Relaxed structures: Nb2C

Biaxial strain was applied to Nb2C in the (11-20) plane. Positive strain is tensile. The atoms and the rest of the lattice relaxed, so that the only stress is the imposed one.

Nb2C (P-3m1), relaxed in r2SCAN (our DFT code):
{"group": "P-3m1", "cell": {"a": 3.133, "c": 4.982}, "sites": [["C", "1a", 0, 0, 0], ["Nb", "2d", "1/3", "2/3", 0.2504]]}

Nb2C (P-3m1), relaxed in vdW-DF2 (VASP):
{"group": "P-3m1", "cell": {"a": 3.192, "c": 5.063}, "sites": [["C", "1a", 0, 0, 0], ["Nb", "2d", "1/3", "2/3", 0.2517]]}

Nb2C (P-3m1), relaxed in HSEsol (our DFT code):
{"group": "P-3m1", "cell": {"a": 3.099, "c": 4.938}, "sites": [["C", "1a", 0, 0, 0], ["Nb", "2d", "1/3", "2/3", 0.2495]]}

Nb2C (P-3m1), -1% biaxial strain in the (11-20) plane, relaxed in r2SCAN (our DFT code):
{"group": "C2/m", "cell": {"a": 5.373, "b": 3.154, "c": 4.933, "beta": 90.0}, "sites": [["C", "2a", 0, 0, 0], ["Nb", "4i", 0.1668, 0.5, 0.7486]]}

Nb2C (P-3m1), -1% biaxial strain in the (11-20) plane, relaxed in PBEsol (our DFT code):
{"group": "C2/m", "cell": {"a": 5.333, "b": 3.132, "c": 4.898, "beta": 90.0}, "sites": [["C", "2a", 0, 0, 0], ["Nb", "4i", 0.1668, 0.5, 0.7489]]}

Nb2C (P-3m1), -1% biaxial strain in the (11-20) plane, relaxed in vdW-DF2 (VASP):
{"group": "C2/m", "cell": {"a": 5.474, "b": 3.214, "c": 5.012, "beta": 90.0}, "sites": [["C", "2a", 0, 0, 0], ["Nb", "4i", 0.167, 0.5, 0.7474]]}

Nb2C (P-3m1), -1% biaxial strain in the (11-20) plane, relaxed in HSE06 (our DFT code):
{"group": "C2/m", "cell": {"a": 5.341, "b": 3.137, "c": 4.913, "beta": 90.0}, "sites": [["C", "2a", 0, 0, 0], ["Nb", "4i", 0.1668, 0.5, 0.7497]]}

Nb2C (P-3m1), -1% biaxial strain in the (11-20) plane, relaxed in HSEsol (our DFT code):
{"group": "C2/m", "cell": {"a": 5.314, "b": 3.121, "c": 4.888, "beta": 90.0}, "sites": [["C", "2a", 0, 0, 0], ["Nb", "4i", 0.1667, 0.5, 0.7494]]}

Nb2C (P-3m1), +1% biaxial strain in the (11-20) plane, relaxed in r2SCAN (our DFT code):
{"group": "C2/m", "cell": {"a": 5.482, "b": 3.114, "c": 5.032, "beta": 90.0}, "sites": [["C", "2a", 0, 0, 0], ["Nb", "4i", 0.1664, 0.5, 0.7507]]}

Nb2C (P-3m1), +1% biaxial strain in the (11-20) plane, relaxed in PBEsol (our DFT code):
{"group": "C2/m", "cell": {"a": 5.441, "b": 3.09, "c": 4.997, "beta": 90.0}, "sites": [["C", "2a", 0, 0, 0], ["Nb", "4i", 0.1666, 0.5, 0.7511]]}

Nb2C (P-3m1), +1% biaxial strain in the (11-20) plane, relaxed in vdW-DF2 (VASP):
{"group": "C2/m", "cell": {"a": 5.584, "b": 3.172, "c": 5.113, "beta": 90.0}, "sites": [["C", "2a", 0, 0, 0], ["Nb", "4i", 0.1662, 0.5, 0.7492]]}

Nb2C (P-3m1), +1% biaxial strain in the (11-20) plane, relaxed in HSE06 (our DFT code):
{"group": "C2/m", "cell": {"a": 5.449, "b": 3.094, "c": 5.012, "beta": 90.0}, "sites": [["C", "2a", 0, 0, 0], ["Nb", "4i", 0.1668, 0.5, 0.7519]]}

Nb2C (P-3m1), +1% biaxial strain in the (11-20) plane, relaxed in HSEsol (our DFT code):
{"group": "C2/m", "cell": {"a": 5.421, "b": 3.077, "c": 4.987, "beta": 90.0}, "sites": [["C", "2a", 0, 0, 0], ["Nb", "4i", 0.1668, 0.5, 0.7516]]}

Nb2C (P-3m1), +2% biaxial strain in the (11-20) plane, relaxed in r2SCAN (our DFT code):
{"group": "C2/m", "cell": {"a": 5.536, "b": 3.095, "c": 5.082, "beta": 90.0}, "sites": [["C", "2a", 0, 0, 0], ["Nb", "4i", 0.1661, 0.5, 0.7518]]}

Nb2C (P-3m1), +2% biaxial strain in the (11-20) plane, relaxed in PBEsol (our DFT code):
{"group": "C2/m", "cell": {"a": 5.495, "b": 3.072, "c": 5.046, "beta": 90.0}, "sites": [["C", "2a", 0, 0, 0], ["Nb", "4i", 0.1666, 0.5, 0.7523]]}

Nb2C (P-3m1), +2% biaxial strain in the (11-20) plane, relaxed in vdW-DF2 (VASP):
{"group": "C2/m", "cell": {"a": 5.639, "b": 3.153, "c": 5.164, "beta": 90.0}, "sites": [["C", "2a", 0, 0, 0], ["Nb", "4i", 0.1657, 0.5, 0.7502]]}

Nb2C (P-3m1), +2% biaxial strain in the (11-20) plane, relaxed in HSE06 (our DFT code):
{"group": "C2/m", "cell": {"a": 5.503, "b": 3.075, "c": 5.062, "beta": 90.0}, "sites": [["C", "2a", 0, 0, 0], ["Nb", "4i", 0.1668, 0.5, 0.753]]}

Nb2C (P-3m1), +2% biaxial strain in the (11-20) plane, relaxed in HSEsol (our DFT code):
{"group": "C2/m", "cell": {"a": 5.475, "b": 3.059, "c": 5.036, "beta": 90.0}, "sites": [["C", "2a", 0, 0, 0], ["Nb", "4i", 0.1669, 0.5, 0.7527]]}

Nb2C (P-3m1), +2% biaxial strain in the (11-20) plane, other dimensions held, relaxed in r2SCAN (our DFT code):
{"group": "C2/m", "cell": {"a": 5.536, "b": 3.133, "c": 5.082, "beta": 90.0}, "sites": [["C", "2a", 0, 0, 0], ["Nb", "4i", 0.1663, 0.5, 0.7525]]}

Nb2C (P-3m1), +2% biaxial strain in the (11-20) plane, other dimensions held, relaxed in PBEsol (our DFT code):
{"group": "C2/m", "cell": {"a": 5.495, "b": 3.11, "c": 5.046, "beta": 90.0}, "sites": [["C", "2a", 0, 0, 0], ["Nb", "4i", 0.1666, 0.5, 0.7532]]}

Nb2C (P-3m1), +2% biaxial strain in the (11-20) plane, other dimensions held, relaxed in vdW-DF2 (VASP):
{"group": "C2/m", "cell": {"a": 5.639, "b": 3.192, "c": 5.164, "beta": 90.0}, "sites": [["C", "2a", 0, 0, 0], ["Nb", "4i", 0.166, 0.5, 0.751]]}

Nb2C (P-3m1), +2% biaxial strain in the (11-20) plane, other dimensions held, relaxed in HSE06 (our DFT code):
{"group": "C2/m", "cell": {"a": 5.503, "b": 3.115, "c": 5.062, "beta": 90.0}, "sites": [["C", "2a", 0, 0, 0], ["Nb", "4i", 0.1667, 0.5, 0.7537]]}

Nb2C (P-3m1), +2% biaxial strain in the (11-20) plane, other dimensions held, relaxed in HSEsol (our DFT code):
{"group": "C2/m", "cell": {"a": 5.475, "b": 3.099, "c": 5.036, "beta": 90.0}, "sites": [["C", "2a", 0, 0, 0], ["Nb", "4i", 0.1668, 0.5, 0.7534]]}
